Relaxed structures: GeSi15

In GeSi15, one Si atom in 30 (site 5 of 7) was replaced by Al, P or Sb. All runs used one cell of 32 atoms, in which the atoms and the lattice relaxed.

GeSi15 (R3), relaxed in r2SCAN:
{"group": "R3", "cell": {"a": 9.429, "c": 11.538}, "sites": [["Ge", "3a", 0, 0, 0.1485], ["Si", "3a", 0, 0, 0.3539], ["Si", "3a", 0, 0, 0.6489], ["Si", "3a", 0, 0, 0.8502], ["Si", "9b", 0.0336, 0.7677, 0.6165], ["Si", "9b", 0.0339, 0.7632, 0.116], ["Si", "9b", 0.099, 0.4009, 0.5502], ["Si", "9b", 0.0994, 0.4011, 0.0501]]}

GeSi15 (R3), relaxed in PBEsol:
{"group": "R3", "cell": {"a": 9.366, "c": 11.46}, "sites": [["Ge", "3a", 0, 0, 0.1478], ["Si", "3a", 0, 0, 0.3567], ["Si", "3a", 0, 0, 0.6467], ["Si", "3a", 0, 0, 0.8511], ["Si", "9b", 0.0321, 0.7621, 0.1165], ["Si", "9b", 0.0323, 0.767, 0.6168], ["Si", "9b", 0.0978, 0.4023, 0.5496], ["Si", "9b", 0.0981, 0.4021, 0.0497]]}

GeSi15 (R3), relaxed in r2SCAN+SOC:
{"group": "R3", "cell": {"a": 9.427, "c": 11.54}, "sites": [["Ge", "3a", 0, 0, 0.1485], ["Si", "3a", 0, 0, 0.3538], ["Si", "3a", 0, 0, 0.649], ["Si", "3a", 0, 0, 0.8502], ["Si", "9b", 0.0335, 0.7676, 0.6165], ["Si", "9b", 0.0338, 0.7631, 0.116], ["Si", "9b", 0.0989, 0.4008, 0.5502], ["Si", "9b", 0.0994, 0.4011, 0.0502]]}

Al substituting for Si (site 5 of 7) in GeSi15 (R3), 1 in 30, relaxed in r2SCAN:
{"group": "R3", "cell": {"a": 9.462, "c": 23.016}, "sites": [["Al", "3a", 0, 0, 0.3235], ["Ge", "3a", 0, 0, 0.0751], ["Ge", "3a", 0, 0, 0.5709], ["Si", "3a", 0, 0, 0.1786], ["Si", "3a", 0, 0, 0.4302], ["Si", "3a", 0, 0, 0.6753], ["Si", "3a", 0, 0, 0.8242], ["Si", "3a", 0, 0, 0.9257], ["Si", "9b", 0.0257, 0.7614, 0.6909], ["Si", "9b", 0.0308, 0.7668, 0.4418], ["Si", "9b", 0.034, 0.7676, 0.1924], ["Si", "9b", 0.037, 0.7689, 0.9421], ["Si", "9b", 0.0903, 0.3958, 0.9757], ["Si", "9b", 0.0945, 0.3984, 0.2241], ["Si", "9b", 0.1019, 0.4016, 0.4741], ["Si", "9b", 0.1024, 0.3951, 0.7244]]}

Al substituting for Si (site 5 of 7) in GeSi15 (R3), 1 in 30, relaxed in PBEsol:
{"group": "R3", "cell": {"a": 9.401, "c": 22.862}, "sites": [["Al", "3a", 0, 0, 0.3247], ["Ge", "3a", 0, 0, 0.0744], ["Ge", "3a", 0, 0, 0.5685], ["Si", "3a", 0, 0, 0.1794], ["Si", "3a", 0, 0, 0.4336], ["Si", "3a", 0, 0, 0.6751], ["Si", "3a", 0, 0, 0.8237], ["Si", "3a", 0, 0, 0.9265], ["Si", "9b", 0.0192, 0.7582, 0.6897], ["Si", "9b", 0.029, 0.7655, 0.4414], ["Si", "9b", 0.0318, 0.7667, 0.1921], ["Si", "9b", 0.0388, 0.7701, 0.942], ["Si", "9b", 0.0873, 0.3979, 0.9767], ["Si", "9b", 0.0932, 0.3984, 0.2242], ["Si", "9b", 0.1015, 0.4029, 0.4741], ["Si", "9b", 0.1046, 0.3938, 0.7244]]}

Al substituting for Si (site 5 of 7) in GeSi15 (R3), 1 in 30, relaxed in r2SCAN+SOC:
{"group": "R3", "cell": {"a": 9.463, "c": 23.012}, "sites": [["Al", "3a", 0, 0, 0.3235], ["Ge", "3a", 0, 0, 0.0751], ["Ge", "3a", 0, 0, 0.5708], ["Si", "3a", 0, 0, 0.1787], ["Si", "3a", 0, 0, 0.4303], ["Si", "3a", 0, 0, 0.6753], ["Si", "3a", 0, 0, 0.8242], ["Si", "3a", 0, 0, 0.9257], ["Si", "9b", 0.0257, 0.7614, 0.6909], ["Si", "9b", 0.0308, 0.7668, 0.4418], ["Si", "9b", 0.034, 0.7677, 0.1923], ["Si", "9b", 0.037, 0.7689, 0.9421], ["Si", "9b", 0.0903, 0.3958, 0.9757], ["Si", "9b", 0.0945, 0.3984, 0.2242], ["Si", "9b", 0.1019, 0.4016, 0.4741], ["Si", "9b", 0.1025, 0.3951, 0.7244]]}

P substituting for Si (site 5 of 7) in GeSi15 (R3), 1 in 30, relaxed in r2SCAN:
{"group": "R3", "cell": {"a": 9.4, "c": 23.041}, "sites": [["Ge", "3a", 0, 0, 0.0729], ["Ge", "3a", 0, 0, 0.574], ["P", "3a", 0, 0, 0.3245], ["Si", "3a", 0, 0, 0.1759], ["Si", "3a", 0, 0, 0.4237], ["Si", "3a", 0, 0, 0.6771], ["Si", "3a", 0, 0, 0.8249], ["Si", "3a", 0, 0, 0.9261], ["Si", "9b", 0.0297, 0.7635, 0.9415], ["Si", "9b", 0.0298, 0.7653, 0.191], ["Si", "9b", 0.032, 0.7651, 0.4413], ["Si", "9b", 0.0326, 0.7679, 0.6914], ["Si", "9b", 0.0939, 0.3964, 0.7256], ["Si", "9b", 0.0972, 0.3952, 0.2251], ["Si", "9b", 0.1001, 0.4018, 0.4758], ["Si", "9b", 0.1024, 0.4019, 0.9753]]}

P substituting for Si (site 5 of 7) in GeSi15 (R3), 1 in 30, relaxed in PBEsol:
{"group": "R3", "cell": {"a": 9.336, "c": 22.906}, "sites": [["Ge", "3a", 0, 0, 0.0718], ["Ge", "3a", 0, 0, 0.5735], ["P", "3a", 0, 0, 0.3243], ["Si", "3a", 0, 0, 0.1763], ["Si", "3a", 0, 0, 0.4246], ["Si", "3a", 0, 0, 0.6782], ["Si", "3a", 0, 0, 0.8241], ["Si", "3a", 0, 0, 0.9266], ["Si", "9b", 0.026, 0.7631, 0.1904], ["Si", "9b", 0.0271, 0.7624, 0.9412], ["Si", "9b", 0.0309, 0.7646, 0.441], ["Si", "9b", 0.0317, 0.7673, 0.6913], ["Si", "9b", 0.0918, 0.3972, 0.7258], ["Si", "9b", 0.0972, 0.3948, 0.2254], ["Si", "9b", 0.0986, 0.4027, 0.4764], ["Si", "9b", 0.1033, 0.4038, 0.9754]]}

P substituting for Si (site 5 of 7) in GeSi15 (R3), 1 in 30, relaxed in r2SCAN+SOC:
{"group": "R3", "cell": {"a": 9.399, "c": 23.045}, "sites": [["Ge", "3a", 0, 0, 0.426], ["Ge", "3a", 0, 0, 0.927], ["P", "3a", 0, 0, 0.6755], ["Si", "3a", 0, 0, 0.0739], ["Si", "3a", 0, 0, 0.1751], ["Si", "3a", 0, 0, 0.3229], ["Si", "3a", 0, 0, 0.5763], ["Si", "3a", 0, 0, 0.8241], ["Si", "9b", 0.0309, 0.2703, 0.9411], ["Si", "9b", 0.0317, 0.2649, 0.1909], ["Si", "9b", 0.0338, 0.2648, 0.6913], ["Si", "9b", 0.0353, 0.2715, 0.4415], ["Si", "9b", 0.0969, 0.6964, 0.7252], ["Si", "9b", 0.0984, 0.6987, 0.2254], ["Si", "9b", 0.0987, 0.6965, 0.4757], ["Si", "9b", 0.1011, 0.6992, 0.9752]]}

Sb substituting for Si (site 5 of 7) in GeSi15 (R3), 1 in 30, relaxed in r2SCAN:
{"group": "R3", "cell": {"a": 9.493, "c": 23.133}, "sites": [["Ge", "3a", 0, 0, 0.0763], ["Ge", "3a", 0, 0, 0.5725], ["Sb", "3a", 0, 0, 0.3207], ["Si", "3a", 0, 0, 0.1793], ["Si", "3a", 0, 0, 0.4321], ["Si", "3a", 0, 0, 0.6761], ["Si", "3a", 0, 0, 0.824], ["Si", "3a", 0, 0, 0.9247], ["Si", "9b", 0.0264, 0.7626, 0.6914], ["Si", "9b", 0.0274, 0.7645, 0.9412], ["Si", "9b", 0.0306, 0.7648, 0.4423], ["Si", "9b", 0.0323, 0.7666, 0.1923], ["Si", "9b", 0.0815, 0.3761, 0.9739], ["Si", "9b", 0.0965, 0.3993, 0.2231], ["Si", "9b", 0.103, 0.4022, 0.4744], ["Si", "9b", 0.1038, 0.3956, 0.7262]]}

Sb substituting for Si (site 5 of 7) in GeSi15 (R3), 1 in 30, relaxed in PBEsol:
{"group": "R3", "cell": {"a": 9.429, "c": 22.986}, "sites": [["Ge", "3a", 0, 0, 0.0757], ["Ge", "3a", 0, 0, 0.572], ["Sb", "3a", 0, 0, 0.3208], ["Si", "3a", 0, 0, 0.1803], ["Si", "3a", 0, 0, 0.4342], ["Si", "3a", 0, 0, 0.6774], ["Si", "3a", 0, 0, 0.823], ["Si", "3a", 0, 0, 0.9252], ["Si", "9b", 0.0231, 0.7611, 0.691], ["Si", "9b", 0.0233, 0.7626, 0.9408], ["Si", "9b", 0.0276, 0.7632, 0.4419], ["Si", "9b", 0.0292, 0.7652, 0.1919], ["Si", "9b", 0.0815, 0.3753, 0.974], ["Si", "9b", 0.0961, 0.3991, 0.2232], ["Si", "9b", 0.1029, 0.4025, 0.4746], ["Si", "9b", 0.1035, 0.3955, 0.7265]]}

Sb substituting for Si (site 5 of 7) in GeSi15 (R3), 1 in 30, relaxed in r2SCAN+SOC:
{"group": "R3", "cell": {"a": 9.493, "c": 23.13}, "sites": [["Ge", "3a", 0, 0, 0.0763], ["Ge", "3a", 0, 0, 0.5724], ["Sb", "3a", 0, 0, 0.3207], ["Si", "3a", 0, 0, 0.1793], ["Si", "3a", 0, 0, 0.4321], ["Si", "3a", 0, 0, 0.676], ["Si", "3a", 0, 0, 0.824], ["Si", "3a", 0, 0, 0.9247], ["Si", "9b", 0.0265, 0.7627, 0.6914], ["Si", "9b", 0.0275, 0.7646, 0.9412], ["Si", "9b", 0.0308, 0.7648, 0.4423], ["Si", "9b", 0.0324, 0.7667, 0.1923], ["Si", "9b", 0.0816, 0.3762, 0.9739], ["Si", "9b", 0.0965, 0.3993, 0.2231], ["Si", "9b", 0.103, 0.4022, 0.4744], ["Si", "9b", 0.1037, 0.3957, 0.7262]]}
